Relaxed structures: Hf2TaS4Se2

Sheets with different numbers of (001) layers were taken from layered Hf2TaS4Se2, stacked as in the bulk. Indices refer to the conventional cell of the ordered crystal (C2/m). Each sheet stands free in vacuum, and its atoms and in-plane lattice relaxed.

Hf2TaS4Se2 (C2/m), relaxed in rVV10:
{"group": "C2/m", "cell": {"a": 18.796, "b": 3.608, "c": 6.054, "beta": 90.72}, "sites": [["Hf", "4i", 0.1629, 0.5, 0.0039], ["S", "4i", 0.0505, 0.5, 0.757], ["S", "4i", 0.1073, 0, 0.2481], ["Se", "4i", 0.2204, 0, 0.7307], ["Ta", "2a", 0, 0, 0]]}

A sheet of Hf2TaS4Se2 (C2/m), 1 layer, relaxed in r2SCAN+D3(BJ):
9
Lattice="9.4687 -0.0038 0 -0.673 3.5097 0 0 0 16.2624" pbc="T T F"
Se 4.725 2.725 6.502
S 1.959 0.376 6.678
S 8.204 1.573 6.68
Ta 0 0 8.131
Hf 6.146 1.179 8.122
Hf 2.649 2.327 8.141
S 0.591 1.933 9.582
S 6.837 3.13 9.584
Se 4.071 0.781 9.761

A sheet of Hf2TaS4Se2 (C2/m), 1 layer, relaxed in rVV10:
9
Lattice="9.5639 -0.0045 0 -0.68 3.5464 0 0 0 16.2624" pbc="T T F"
Se 4.772 2.753 6.471
S 1.982 0.38 6.661
S 8.286 1.589 6.66
Ta 0 0 8.131
Hf 6.209 1.191 8.123
Hf 2.675 2.351 8.14
S 0.598 1.953 9.603
S 6.902 3.162 9.601
Se 4.112 0.789 9.792

A sheet of Hf2TaS4Se2 (C2/m), 2 layers, relaxed in r2SCAN+D3(BJ):
18
Lattice="9.4635 -0.0018 0 -0.6719 3.5055 0 0 0 22.3131" pbc="T T F"
Se 4.746 2.729 6.488
S 1.952 0.376 6.655
S 8.213 1.578 6.684
Ta 0.013 0.003 8.141
Hf 6.158 1.181 8.116
Hf 2.656 2.328 8.106
S 0.618 1.936 9.584
S 6.847 3.131 9.589
Se 4.068 0.781 9.721
Se 4.821 2.74 12.592
S 2.042 0.39 12.724
S 8.271 1.585 12.729
Ta 0.084 0.014 14.172
Hf 6.233 1.192 14.207
Hf 2.73 2.34 14.197
S 0.676 1.943 15.629
S 6.937 3.144 15.658
Se 4.143 0.792 15.825

A sheet of Hf2TaS4Se2 (C2/m), 2 layers, relaxed in rVV10:
18
Lattice="9.5651 -0.0028 0 -0.6795 3.5446 0 0 0 22.3131" pbc="T T F"
Se 4.797 2.759 6.456
S 1.971 0.38 6.636
S 8.301 1.594 6.668
Ta 0.012 0.003 8.147
Hf 6.225 1.193 8.118
Hf 2.682 2.353 8.099
S 0.626 1.957 9.61
S 6.916 3.164 9.61
Se 4.109 0.788 9.748
Se 4.875 2.771 12.565
S 2.068 0.395 12.703
S 8.358 1.602 12.703
Ta 0.086 0.015 14.166
Hf 6.302 1.206 14.214
Hf 2.759 2.366 14.196
S 0.683 1.965 15.645
S 7.013 3.179 15.677
Se 4.187 0.8 15.857

A sheet of Hf2TaS4Se2 (C2/m), 3 layers, relaxed in r2SCAN+D3(BJ):
27
Lattice="9.4615 -0.0013 0 -0.6716 3.5034 0 0 0 28.3637" pbc="T T F"
Se 4.753 2.729 6.497
S 1.959 0.377 6.664
S 8.219 1.578 6.693
Hf 6.165 1.182 8.126
Hf 2.663 2.328 8.115
Ta 0.021 0.004 8.152
S 0.626 1.936 9.594
S 6.854 3.13 9.599
Se 4.076 0.782 9.731
Se 4.842 2.743 12.58
S 2.036 0.39 12.703
S 8.283 1.588 12.733
Ta 0.097 0.017 14.182
Hf 6.247 1.196 14.2
Hf 2.737 2.34 14.164
S 0.701 1.949 15.631
S 6.948 3.147 15.661
Se 4.143 0.793 15.784
Se 4.909 2.755 18.633
S 2.131 0.406 18.765
S 8.358 1.601 18.769
Ta 0.174 0.03 20.212
Hf 6.321 1.208 20.249
Hf 2.819 2.354 20.238
S 0.765 1.958 21.67
S 7.025 3.159 21.7
Se 4.232 0.807 21.867

A sheet of Hf2TaS4Se2 (C2/m), 3 layers, relaxed in rVV10:
27
Lattice="9.5684 -0.0021 0 -0.6795 3.5442 0 0 0 28.3637" pbc="T T F"
Se 4.806 2.76 6.473
S 1.979 0.381 6.652
S 8.311 1.595 6.685
Hf 6.235 1.195 8.134
Hf 2.69 2.354 8.115
Ta 0.019 0.004 8.165
S 0.635 1.958 9.627
S 6.926 3.165 9.628
Se 4.118 0.789 9.763
Se 4.9 2.776 12.553
S 2.059 0.394 12.68
S 8.376 1.605 12.711
Ta 0.098 0.017 14.182
Hf 6.321 1.21 14.206
Hf 2.765 2.367 14.158
S 0.71 1.971 15.653
S 7.026 3.183 15.684
Se 4.186 0.801 15.811
Se 4.968 2.787 18.601
S 2.159 0.412 18.736
S 8.451 1.618 18.737
Ta 0.177 0.031 20.199
Hf 6.396 1.222 20.249
Hf 2.85 2.382 20.23
S 0.774 1.981 21.679
S 7.107 3.196 21.711
Se 4.28 0.817 21.891

A sheet of Hf2TaS4Se2 (C2/m), 4 layers, relaxed in r2SCAN+D3(BJ):
36
Lattice="9.4606 -0.0012 0 -0.6715 3.5029 0 0 0 34.4143" pbc="T T F"
Se 4.765 2.732 6.478
S 1.973 0.38 6.645
S 8.232 1.581 6.674
Ta 0.034 0.007 8.132
Hf 6.178 1.185 8.107
Hf 2.677 2.331 8.097
S 0.639 1.938 9.575
S 6.867 3.133 9.58
Se 4.089 0.784 9.713
Se 4.853 2.745 12.575
S 2.048 0.392 12.699
S 8.295 1.59 12.729
Ta 0.109 0.019 14.178
Hf 6.258 1.198 14.196
Hf 2.749 2.342 14.16
S 0.712 1.95 15.627
S 6.959 3.148 15.657
Se 4.154 0.795 15.781
Se 4.927 2.758 18.633
S 2.122 0.405 18.758
S 8.369 1.603 18.787
Ta 0.183 0.032 20.236
Hf 2.823 2.355 20.218
Hf 6.332 1.211 20.254
S 0.786 1.963 21.686
S 7.033 3.161 21.715
Se 4.228 0.808 21.839
Se 4.992 2.769 24.701
S 2.214 0.42 24.834
S 8.442 1.615 24.839
Ta 0.258 0.044 26.282
Hf 6.404 1.222 26.318
Hf 2.903 2.368 26.307
S 0.849 1.972 27.74
S 7.108 3.173 27.769
Se 4.315 0.821 27.936

A sheet of Hf2TaS4Se2 (C2/m), 4 layers, relaxed in rVV10:
36
Lattice="9.5668 -0.0021 0 -0.6793 3.5436 0 0 0 34.4143" pbc="T T F"
Se 4.819 2.762 6.451
S 1.993 0.384 6.631
S 8.324 1.598 6.662
Ta 0.033 0.007 8.142
Hf 6.248 1.197 8.112
Hf 2.704 2.357 8.094
S 0.648 1.961 9.605
S 6.939 3.167 9.605
Se 4.131 0.792 9.743
Se 4.911 2.777 12.548
S 2.072 0.396 12.677
S 8.387 1.607 12.708
Ta 0.111 0.019 14.179
Hf 6.331 1.212 14.203
Hf 2.777 2.368 14.155
S 0.721 1.973 15.65
S 7.037 3.184 15.681
Se 4.198 0.803 15.81
Se 4.985 2.79 18.605
S 2.145 0.409 18.733
S 8.461 1.621 18.764
Ta 0.184 0.032 20.235
Hf 2.851 2.382 20.212
Hf 6.405 1.225 20.259
S 0.795 1.986 21.707
S 7.111 3.197 21.737
Se 4.272 0.816 21.866
Se 5.051 2.801 24.671
S 2.244 0.426 24.809
S 8.535 1.633 24.81
Ta 0.262 0.045 26.272
Hf 6.479 1.237 26.32
Hf 2.935 2.396 26.302
S 0.859 1.995 27.752
S 7.19 3.21 27.783
Se 4.364 0.831 27.963
